Relaxed structures: LaH3

In LaH3, every H atom was replaced by Mg or I. Each began in the structure of LaH3, and the atoms and the lattice relaxed within its symmetry.

LaH3 (Fm-3m), relaxed in LDA (GPAW):
{"group": "Fm-3m", "cell": {"a": 5.465}, "sites": [["H", "4b", 0, 0, 0.5], ["H", "8c", 0.25, 0.25, 0.25], ["La", "4a", 0, 0, 0]]}

LaI3 (Fm-3m), unstable to distortion according to a learned potential, relaxed in r2SCAN (VASP):
{"group": "Fm-3m", "cell": {"a": 8.237}, "sites": [["I", "4b", 0, 0, 0.5], ["I", "8c", 0.25, 0.25, 0.25], ["La", "4a", 0, 0, 0]]}

LaI3 (Fm-3m), unstable to distortion according to a learned potential, relaxed in PBEsol (VASP):
{"group": "Fm-3m", "cell": {"a": 8.05}, "sites": [["I", "4b", 0, 0, 0.5], ["I", "8c", 0.25, 0.25, 0.25], ["La", "4a", 0, 0, 0]]}

LaI3 (Fm-3m), unstable to distortion according to a learned potential, relaxed in LDA (GPAW):
{"group": "Fm-3m", "cell": {"a": 7.985}, "sites": [["I", "4b", 0, 0, 0.5], ["I", "8c", 0.25, 0.25, 0.25], ["La", "4a", 0, 0, 0]]}
